Relaxed structures: FeNbF6

One point defect at a time was put into FeNbF6: Nb vacancy; Nb interstitial. The perfect cell has 32 atoms. Its lattice was held, and the atoms relaxed.

FeNbF6 (Fm-3m), spin-polarized, relaxed in r2SCAN+rVV10:
{"group": "Fm-3m", "cell": {"a": 7.975}, "sites": [["F", "24e", 0, 0, 0.2511], ["Fe", "4a", 0, 0, 0], ["Nb", "4b", 0, 0, 0.5]]}

A neutral Nb vacancy in FeNbF6 (Fm-3m), 32-atom cell, spin-polarized, relaxed in r2SCAN:
{"group": "Cmmm", "cell": {"a": 11.306, "b": 11.307, "c": 7.995}, "sites": [["F", "4k", 0, 0, 0.2449], ["F", "4l", 0, 0.5, 0.2791], ["F", "8m", 0.25, 0.25, 0.262], ["F", "8p", 0.1198, 0.1186, 0], ["F", "8p", 0.1389, 0.3597, 0], ["F", "8q", 0.1258, 0.128, 0.5], ["F", "8q", 0.1316, 0.3701, 0.5], ["Fe", "2c", 0, 0.5, 0.5], ["Fe", "2d", 0, 0, 0.5], ["Fe", "4e", 0.25, 0.25, 0], ["Nb", "2a", 0, 0, 0], ["Nb", "4f", 0.25, 0.25, 0.5]]}

A neutral Nb vacancy in FeNbF6 (Fm-3m), 32-atom cell, spin-polarized, relaxed in PBEsol:
{"group": "Cmmm", "cell": {"a": 11.297, "b": 11.298, "c": 7.988}, "sites": [["F", "4k", 0, 0, 0.2449], ["F", "4l", 0, 0.5, 0.2795], ["F", "8m", 0.25, 0.25, 0.2628], ["F", "8p", 0.1186, 0.1186, 0], ["F", "8p", 0.1397, 0.3602, 0], ["F", "8q", 0.1275, 0.1275, 0.5], ["F", "8q", 0.1314, 0.3686, 0.5], ["Fe", "2c", 0, 0.5, 0.5], ["Fe", "2d", 0, 0, 0.5], ["Fe", "4e", 0.25, 0.25, 0], ["Nb", "2a", 0, 0, 0], ["Nb", "4f", 0.25, 0.25, 0.5]]}

A neutral Nb vacancy in FeNbF6 (Fm-3m), 32-atom cell, spin-polarized, relaxed in r2SCAN+rVV10:
{"group": "Cmmm", "cell": {"a": 11.278, "b": 11.278, "c": 7.975}, "sites": [["F", "4k", 0, 0, 0.2453], ["F", "4l", 0, 0.5, 0.2784], ["F", "8m", 0.25, 0.25, 0.2614], ["F", "8p", 0.1189, 0.1201, 0], ["F", "8p", 0.1398, 0.3613, 0], ["F", "8q", 0.1277, 0.1256, 0.5], ["F", "8q", 0.1297, 0.3688, 0.5], ["Fe", "2c", 0, 0.5, 0.5], ["Fe", "2d", 0, 0, 0.5], ["Fe", "4e", 0.25, 0.25, 0], ["Nb", "2a", 0, 0, 0], ["Nb", "4f", 0.25, 0.25, 0.5]]}
